Relaxed structures from a DFT study of interstitial Ni in GaN (P63mc)

They can include metastable forms, forms that only their symmetry keeps from distorting, and reference structures, such as a clean host or a free molecule. Many lattices were held, and may come from another functional.

A supercell with the defect (36 Ga, 36 N and 1 Ni atoms, charge +2, net moment 2 μB), relaxed in r2SCAN:
73
Lattice="9.567 0 0 4.7835 8.2853 0 0 0 10.3854" pbc="T T T"
Ga 6.381 1.856 0.003
Ga 4.797 4.611 0.02
Ga 7.964 4.611 0.02
Ga 6.381 7.354 0.02
Ga 9.559 7.361 0.003
Ga 12.77 7.361 0.003
Ni 1.595 2.763 0.938
N 3.155 1.856 1.94
N 9.595 1.856 1.94
N 11.159 4.566 1.941
N 6.375 1.843 1.951
N 4.795 4.608 1.967
N 7.956 4.608 1.967
N 6.375 7.346 1.967
N 9.56 7.36 1.952
N 12.757 7.36 1.951
Ga 4.793 0.912 2.602
Ga 7.957 0.911 2.602
Ga 6.375 3.685 2.618
Ga 4.785 6.439 2.618
Ga 7.965 6.439 2.618
Ga 11.159 6.457 2.602
Ga 1.591 0.835 2.683
Ga 3.258 3.722 2.683
Ga 9.492 3.722 2.683
N 4.779 0.927 4.541
N 7.983 0.927 4.541
N 11.164 6.438 4.541
N 1.597 0.918 4.597
N 3.196 3.687 4.597
N 6.381 3.691 4.563
N 9.565 3.687 4.597
N 4.793 6.442 4.563
N 7.969 6.442 4.563
Ga 3.196 1.841 5.215
Ga 9.565 1.841 5.215
Ga 6.38 1.851 5.175
Ga 4.797 4.612 5.226
Ga 7.964 4.612 5.226
Ga 11.164 4.61 5.215
Ga 6.381 7.354 5.225
Ga 9.563 7.363 5.175
Ga 12.766 7.363 5.175
N 6.375 1.848 7.123
N 9.556 7.357 7.123
N 12.762 7.357 7.123
N 3.19 1.837 7.174
N 9.561 1.837 7.174
N 4.779 4.599 7.179
N 7.971 4.6 7.179
N 11.159 4.604 7.174
N 6.375 7.363 7.179
Ga 4.804 0.905 7.73
Ga 7.946 0.904 7.73
Ga 11.159 6.469 7.73
Ga 1.591 0.919 7.783
Ga 3.185 3.68 7.784
Ga 6.375 3.678 7.796
Ga 9.565 3.679 7.784
Ga 4.779 6.443 7.796
Ga 7.972 6.443 7.796
N 4.862 0.879 9.691
N 7.899 0.879 9.691
N 11.164 6.535 9.691
N 1.597 0.946 9.787
N 3.171 3.673 9.787
N 6.381 3.683 9.755
N 9.59 3.673 9.787
N 4.785 6.447 9.755
N 7.977 6.447 9.755
Ga 3.347 1.753 10.267
Ga 9.415 1.754 10.268
Ga 11.163 4.786 10.268

A supercell with the defect (96 Ga, 96 N and 1 Ni atoms, charge +2, net moment 2 μB), relaxed in r2SCAN:
193
Lattice="12.756 0 0 6.378 11.047 0 0 0 15.5782" pbc="T T T"
Ga 4.799 4.612 0.016
Ga 7.973 4.609 -0.001
Ga 11.147 4.612 0.016
Ga 6.383 7.362 -0.001
Ga 9.563 7.362 -0.001
Ga 12.732 7.396 -0.001
Ga 7.973 10.11 0.017
Ga 11.177 10.09 -0.001
Ni 1.594 2.76 0.909
N 3.158 1.859 1.933
N 12.786 1.858 1.933
N 14.351 4.566 1.933
N 6.373 1.844 1.951
N 9.571 1.844 1.951
N 4.802 4.613 1.965
N 7.972 4.604 1.954
N 11.142 4.614 1.965
N 6.379 7.363 1.954
N 9.565 7.363 1.954
N 12.755 7.358 1.952
N 15.945 7.358 1.951
N 7.972 10.103 1.965
N 11.156 10.128 1.952
N 14.35 10.126 1.95
N 17.544 10.128 1.951
Ga 4.802 0.908 2.605
Ga 7.972 0.915 2.603
Ga 11.141 0.908 2.605
Ga 6.393 3.684 2.61
Ga 9.55 3.684 2.61
Ga 7.972 6.443 2.604
Ga 4.793 6.456 2.61
Ga 11.151 6.456 2.611
Ga 14.35 6.466 2.605
Ga 6.372 9.19 2.61
Ga 9.573 9.19 2.611
Ga 12.76 9.207 2.603
Ga 15.941 9.207 2.603
Ga 1.594 0.835 2.675
Ga 3.262 3.724 2.675
Ga 12.682 3.724 2.675
N 4.777 0.925 4.546
N 11.17 0.925 4.546
N 14.351 6.436 4.546
N 1.595 0.916 4.587
N 7.973 0.922 4.551
N 3.194 3.685 4.587
N 6.379 3.683 4.558
N 9.568 3.683 4.558
N 12.753 3.685 4.587
N 4.785 6.444 4.558
N 7.973 6.444 4.555
N 11.162 6.444 4.558
N 6.379 9.206 4.558
N 9.568 9.206 4.559
N 12.756 9.205 4.551
N 15.947 9.205 4.551
Ga 3.195 1.839 5.223
Ga 6.38 1.843 5.2
Ga 9.566 1.843 5.2
Ga 12.752 1.839 5.222
Ga 4.799 4.612 5.221
Ga 7.973 4.606 5.204
Ga 11.147 4.612 5.221
Ga 14.351 4.609 5.223
Ga 6.381 7.364 5.205
Ga 9.566 7.364 5.205
Ga 12.755 7.365 5.2
Ga 15.948 7.365 5.2
Ga 7.973 10.11 5.221
Ga 11.162 10.124 5.2
Ga 14.352 10.127 5.195
Ga 17.542 10.124 5.2
N 14.35 10.126 7.143
N 3.188 1.841 7.165
N 6.375 1.841 7.15
N 9.569 1.841 7.151
N 12.756 1.841 7.165
N 4.783 4.603 7.164
N 7.972 4.603 7.155
N 11.161 4.603 7.164
N 14.35 4.602 7.166
N 6.378 7.364 7.155
N 9.566 7.364 7.155
N 12.756 7.362 7.151
N 15.944 7.362 7.15
N 7.972 10.125 7.164
N 11.159 10.128 7.151
N 17.54 10.128 7.15
Ga 1.594 0.918 7.805
Ga 4.785 0.919 7.798
Ga 7.972 0.918 7.783
Ga 11.159 0.919 7.798
Ga 3.19 3.683 7.805
Ga 6.38 3.682 7.796
Ga 9.564 3.682 7.796
Ga 12.754 3.683 7.805
Ga 4.785 6.446 7.796
Ga 7.972 6.443 7.797
Ga 11.159 6.446 7.796
Ga 14.35 6.446 7.798
Ga 6.377 9.203 7.796
Ga 9.567 9.203 7.796
Ga 12.757 9.206 7.783
Ga 15.943 9.206 7.783
N 7.973 0.92 9.737
N 12.758 9.207 9.737
N 15.944 9.207 9.737
N 1.595 0.922 9.763
N 4.784 0.921 9.754
N 11.162 0.921 9.754
N 3.189 3.683 9.763
N 6.378 3.686 9.751
N 9.568 3.687 9.75
N 12.757 3.683 9.763
N 4.787 6.443 9.75
N 7.973 6.445 9.751
N 11.159 6.443 9.75
N 14.351 6.445 9.754
N 6.382 9.205 9.751
N 9.565 9.205 9.751
Ga 3.192 1.841 10.387
Ga 6.385 1.845 10.371
Ga 9.56 1.845 10.371
Ga 12.754 1.841 10.387
Ga 4.786 4.605 10.388
Ga 7.973 4.606 10.386
Ga 11.16 4.605 10.388
Ga 14.351 4.606 10.387
Ga 6.38 7.364 10.386
Ga 9.566 7.364 10.386
Ga 12.75 7.37 10.371
Ga 15.952 7.37 10.371
Ga 7.973 10.125 10.388
Ga 11.163 10.12 10.371
Ga 14.351 10.127 10.373
Ga 17.539 10.12 10.371
N 6.388 1.847 12.328
N 9.555 1.847 12.328
N 7.971 4.604 12.346
N 6.378 7.364 12.346
N 9.565 7.364 12.346
N 12.744 7.37 12.328
N 15.955 7.37 12.328
N 11.16 10.113 12.328
N 14.349 10.126 12.334
N 17.539 10.113 12.328
N 3.194 1.837 12.364
N 12.748 1.837 12.364
N 4.779 4.6 12.356
N 11.164 4.6 12.357
N 14.349 4.61 12.364
N 7.971 10.131 12.357
Ga 4.815 0.901 12.922
Ga 11.128 0.901 12.921
Ga 14.349 6.481 12.922
Ga 1.594 0.92 12.968
Ga 7.971 0.918 12.965
Ga 3.188 3.682 12.967
Ga 6.381 3.682 12.976
Ga 9.562 3.682 12.976
Ga 12.755 3.682 12.968
Ga 4.785 6.447 12.976
Ga 7.971 6.444 12.978
Ga 11.158 6.447 12.976
Ga 6.375 9.202 12.976
Ga 9.567 9.202 12.976
Ga 12.757 9.207 12.965
Ga 15.942 9.207 12.965
N 4.88 0.865 14.887
N 7.973 0.915 14.926
N 11.066 0.866 14.887
N 6.374 3.681 14.939
N 9.572 3.681 14.939
N 4.78 6.441 14.939
N 7.973 6.445 14.938
N 11.166 6.441 14.939
N 14.35 6.555 14.887
N 6.38 9.212 14.939
N 9.567 9.212 14.939
N 12.762 9.209 14.926
N 15.94 9.209 14.926
N 1.595 0.948 14.979
N 3.167 3.67 14.977
N 12.779 3.67 14.978
Ga 3.362 1.744 15.46
Ga 12.584 1.743 15.459
Ga 14.352 4.801 15.461
Ga 6.418 1.847 15.576
Ga 9.528 1.847 15.576
Ga 15.97 7.396 15.577
Ga 14.351 10.127 15.573
Ga 17.525 10.09 15.576

A supercell with the defect (36 Ga, 36 N and 1 Ni atoms, charge +2, net moment 2 μB), relaxed in HSE06 with r2SCAN's correction to the forces for the k-mesh:
73
Lattice="9.5511 0 0 4.7755 8.2715 0 0 0 10.3603" pbc="T T T"
Ga 6.37 1.852 0.004
Ga 4.786 4.602 0.021
Ga 7.952 4.602 0.021
Ga 6.369 7.343 0.021
Ga 9.543 7.349 0.003
Ga 12.748 7.349 0.004
Ni 1.593 2.759 0.927
N 6.365 1.84 1.948
N 3.149 1.854 1.931
N 9.582 1.855 1.931
N 11.14 4.556 1.932
N 9.544 7.348 1.948
N 12.736 7.348 1.948
N 4.786 4.6 1.965
N 7.943 4.6 1.964
N 6.365 7.334 1.964
Ga 4.784 0.911 2.595
Ga 7.947 0.911 2.595
Ga 6.365 3.679 2.612
Ga 4.777 6.429 2.611
Ga 7.952 6.429 2.611
Ga 11.141 6.444 2.596
Ga 1.59 0.833 2.676
Ga 3.254 3.716 2.677
Ga 9.476 3.717 2.677
N 4.77 0.926 4.531
N 7.97 0.926 4.531
N 11.146 6.427 4.531
N 1.595 0.916 4.586
N 3.191 3.681 4.586
N 6.37 3.686 4.554
N 9.549 3.681 4.586
N 4.784 6.432 4.553
N 7.956 6.432 4.553
Ga 3.19 1.838 5.202
Ga 6.37 1.848 5.161
Ga 9.549 1.838 5.202
Ga 4.789 4.604 5.214
Ga 7.95 4.604 5.213
Ga 11.145 4.603 5.202
Ga 6.37 7.341 5.213
Ga 9.546 7.351 5.161
Ga 12.744 7.351 5.161
N 6.365 1.846 7.106
N 9.54 7.345 7.106
N 12.741 7.345 7.106
N 3.184 1.833 7.159
N 9.545 1.834 7.159
N 4.771 4.591 7.164
N 7.958 4.592 7.164
N 11.14 4.597 7.159
N 6.364 7.351 7.164
Ga 4.798 0.902 7.708
Ga 7.932 0.902 7.708
Ga 11.14 6.461 7.707
Ga 1.589 0.917 7.764
Ga 3.18 3.673 7.765
Ga 6.365 3.672 7.777
Ga 9.549 3.674 7.765
Ga 4.771 6.432 7.777
Ga 7.959 6.432 7.777
N 4.858 0.876 9.667
N 7.883 0.876 9.667
N 6.37 3.676 9.734
N 4.776 6.436 9.734
N 7.964 6.437 9.734
N 11.146 6.528 9.667
N 1.594 0.951 9.769
N 3.158 3.662 9.772
N 9.58 3.663 9.77
Ga 3.349 1.744 10.235
Ga 9.391 1.746 10.236
Ga 11.144 4.788 10.235

A supercell with the defect (36 Ga, 36 N and 1 Ni atoms, charge +2, net moment 2 μB), relaxed in PBEsol with r2SCAN's correction to the forces for the k-mesh:
73
Lattice="9.5416 0 0 4.7708 8.2633 0 0 0 10.3637" pbc="T T T"
Ga 6.363 1.851 0.002
Ga 4.786 4.601 0.019
Ga 7.942 4.6 0.019
Ga 6.364 7.335 0.02
Ga 9.534 7.341 0.003
Ga 12.735 7.341 0.002
Ni 1.588 2.75 0.983
N 6.358 1.839 1.946
N 9.563 1.848 1.939
N 3.151 1.85 1.94
N 11.13 4.555 1.939
N 9.534 7.34 1.947
N 12.724 7.338 1.946
N 4.783 4.597 1.961
N 7.934 4.597 1.962
N 6.358 7.325 1.961
Ga 4.783 0.906 2.599
Ga 7.931 0.905 2.599
Ga 6.358 3.676 2.612
Ga 4.773 6.422 2.613
Ga 7.944 6.422 2.613
Ga 11.128 6.442 2.599
Ga 1.587 0.83 2.677
Ga 3.252 3.713 2.677
Ga 9.465 3.712 2.677
N 4.767 0.924 4.532
N 7.96 0.924 4.532
N 11.135 6.422 4.532
N 1.593 0.915 4.586
N 3.189 3.678 4.587
N 6.364 3.682 4.553
N 9.54 3.678 4.586
N 4.78 6.427 4.553
N 7.948 6.426 4.553
Ga 3.188 1.837 5.202
Ga 6.363 1.848 5.166
Ga 9.539 1.836 5.202
Ga 4.785 4.601 5.214
Ga 7.942 4.6 5.215
Ga 11.135 4.598 5.202
Ga 6.364 7.335 5.215
Ga 9.537 7.343 5.167
Ga 12.732 7.343 5.167
N 6.358 1.843 7.109
N 9.53 7.338 7.11
N 12.727 7.337 7.109
N 3.181 1.832 7.155
N 9.534 1.831 7.155
N 4.769 4.589 7.161
N 7.948 4.588 7.162
N 11.129 4.592 7.155
N 6.358 7.343 7.162
Ga 4.791 0.903 7.717
Ga 7.925 0.902 7.717
Ga 11.129 6.45 7.718
Ga 1.587 0.917 7.762
Ga 3.179 3.671 7.761
Ga 6.358 3.668 7.781
Ga 9.539 3.671 7.762
Ga 4.766 6.426 7.781
Ga 7.951 6.426 7.781
N 4.845 0.879 9.673
N 7.882 0.879 9.673
N 6.365 3.674 9.734
N 4.773 6.431 9.733
N 7.955 6.43 9.734
N 11.135 6.51 9.674
N 1.593 0.936 9.76
N 3.174 3.669 9.756
N 9.556 3.668 9.758
Ga 3.326 1.759 10.242
Ga 9.4 1.757 10.242
Ga 11.136 4.755 10.244
